Sc2InAl3N6 (C2/m)

The starting structure is that of ScN (Fm-3m), with 1/2 of the Sc replaced by Al and 1/6 of the Sc replaced by In in one ordered arrangement.

Method
VASP relaxed the cell in PBE, with PBE PAW potentials (N, Al, Sc_sv, In_d), a 520 eV cutoff, Gaussian smearing of 0.02 eV. That geometry also served for LAK (VASP). A copy was also relaxed with the machine-learned potential PET-OMat-S.

Computing times, on virtual CPUs of a shared server
Method | k-points | One run
PBE (VASP) | 7×7×5 | 5.4 min on 1 CPU
LAK (VASP) | 7×7×5 | 6.6 min on 2 CPUs
PET-OMat-S | n/a | under 1 s on 1 CPU
One run is the wall time to compute the 12-atom cell from scratch, at fixed geometry with those k-points, plus any analysis of its bands, orbitals and charges, which differs between methods.

A machine-learned potential finds that this structure, once disturbed, distorts and gains at least 29 meV per atom.

Properties
Property | PBE | PET-OMat-S | LAK
Band gap (eV) | 1.97 | n/a | 2.85
Formation energy (eV/atom) | −0.969 | −1.041 | n/a
Volume per atom (Å³) | 10.49 | 10.93 | n/a
Bulk modulus (GPa) | n/a | 136 | n/a
Harmonic-mean hole mass (m_e) | 0.46 | n/a | 0.49

In PBE the valence edge is mainly N p; the conduction edge is mainly Al s.

Stability
At 0 K, PET-OMat-S finds it unstable, with imaginary vibration at the zone centre (down to 130i cm⁻¹).

Structure
data_Sc2InAl3N6
_symmetry_space_group_name_H-M 'C2/m'
_symmetry_Int_Tables_number 12
_cell_length_a 9.773
_cell_length_b 4.382
_cell_length_c 6.191
_cell_angle_alpha 90
_cell_angle_beta 108.25
_cell_angle_gamma 90
loop_
_atom_site_label
_atom_site_fract_x
_atom_site_fract_y
_atom_site_fract_z
N1 0.3274 0 0.1618
N2 0 0 0
N3 0 0 0.5
N4 0.3337 0 0.6542
Al1 0.8326 0 0.1649
Al2 0 0.5 0.5
Sc1 0.1656 0 0.3343
In1 0 0.5 0